Computed properties of Mn3Co4Sn (I4/mmm)

Mn3Co4Sn was modelled from Mn3Co4Si (I4/mmm) by replacing Si by Sn.

How was it computed?
We optimised the atoms and lattice with plane-wave r2SCAN, keeping the symmetry. For comparison we relaxed it with the hybrid HSE06 and PBEsol.

Computing times, on virtual CPUs of a shared Intel Xeon server
Method | k-points | One run
r2SCAN | 10×10×10 | 5.2 min on 2 CPUs
PBEsol | 10×10×10 | 2.8 min on 2 CPUs
HSE06 | 8×8×8 | 2.5 min on 16 CPUs
PBEsol+DMFT (w2dynamics) | 10×10×10 | not given
One run is the wall time to compute the 8-atom cell from scratch, at fixed geometry with those k-points, plus any analysis of its bands, orbitals and charges, which differs between methods. DMFT's k-points and times are for primitive cells, which can have fewer atoms, and one run covers its bands and all the iterations of its loop.

The formation energy's elemental references include antiferromagnetic fcc Mn. HSE06 tends to make a metal's bands too wide and its moments too large, so a GGA is often nearer to measurement. The density of states is a broadened average over interpolated bands, and can be 20% or more from the value at the Fermi level itself. Bulk Mn3Co4Sn was computed with parallel spins. At its relaxed geometry under PBEsol, one antiparallel start ends about 75 meV per magnetic atom higher, and no other order was tried.

What does the calculation predict?
Formation energy (eV/atom): r2SCAN gives −0.138, PBEsol gives −0.031
Spin moment per atom (μB): r2SCAN gives 1.64, HSE06 gives 2.28, PBEsol gives 1.63
Volume per atom (Å³): r2SCAN gives 12.32, PBEsol gives 11.98
Density of states at E_F (states/eV per atom): r2SCAN gives 0.70, HSE06 gives 0.45, PBEsol gives 0.60

It has no band gap in r2SCAN, and the states at the Fermi level are mainly Co d and Mn d. It has none in HSE06 either. Dynamical mean-field theory (PBEsol+DMFT in w2dynamics; U = 7.3 eV and J = 0.88 eV on Co d; U = 6 eV and J = 0.76 eV on Mn d) describes the paramagnet at 600 K. Such results depend on U and J. The paramagnet is a bad metal, in which d electrons of Mn scatter too strongly to form quasiparticles, so it has no mass enhancement. It has unscreened d moments of up to 3.5 μB.

What is known of its stability?
At 0 K, r2SCAN finds no imaginary vibration at the zone centre.

Where are the atoms?
data_Mn3Co4Sn
_symmetry_space_group_name_H-M 'I4/mmm'
_symmetry_Int_Tables_number 139
_cell_length_a 4.096
_cell_length_b 4.096
_cell_length_c 11.747
_cell_angle_alpha 90
_cell_angle_beta 90
_cell_angle_gamma 90
loop_
_atom_site_label
_atom_site_fract_x
_atom_site_fract_y
_atom_site_fract_z
Sn1 0 0 0.5
Mn1 0 0 0
Mn2 0 0 0.2496
Co1 0 0.5 0.1331